Relaxed structures: YAlO3

Biaxial strain was applied to YAlO3 in the (0001) plane. Positive strain is tensile. Indices refer to the conventional cell of the ordered crystal (R-3c). The atoms and the rest of the lattice relaxed, so that the only stress is the imposed one.

YAlO3 (R-3c), -2% biaxial strain in the (0001) plane, relaxed in PBE (ABINIT):
{"group": "R-3c", "cell": {"a": 5.193, "c": 12.869}, "sites": [["Al", "6b", 0, 0, 0], ["O", "18e", 0, 0.4278, 0.75], ["Y", "6a", 0, 0, 0.25]]}

YAlO3 (R-3c), -1% biaxial strain in the (0001) plane, relaxed in PBE (ABINIT):
{"group": "R-3c", "cell": {"a": 5.246, "c": 12.803}, "sites": [["Al", "6b", 0, 0, 0], ["O", "18e", 0, 0.4256, 0.75], ["Y", "6a", 0, 0, 0.25]]}

YAlO3 (R-3c), +1% biaxial strain in the (0001) plane, relaxed in PBE (ABINIT):
{"group": "R-3c", "cell": {"a": 5.352, "c": 12.681}, "sites": [["Al", "6b", 0, 0, 0], ["O", "18e", 0, 0.4217, 0.75], ["Y", "6a", 0, 0, 0.25]]}

YAlO3 (R-3c), +2% biaxial strain in the (0001) plane, relaxed in PBE (ABINIT):
{"group": "R-3c", "cell": {"a": 5.405, "c": 12.625}, "sites": [["Al", "6b", 0, 0, 0], ["O", "18e", 0, 0.4199, 0.75], ["Y", "6a", 0, 0, 0.25]]}

YAlO3 (R-3c), +2% biaxial strain in the (0001) plane, other dimensions held, relaxed in PBE (ABINIT):
{"group": "R-3c", "cell": {"a": 5.405, "c": 12.74}, "sites": [["Al", "6b", 0, 0, 0], ["O", "18e", 0, 0.4198, 0.75], ["Y", "6a", 0, 0, 0.25]]}
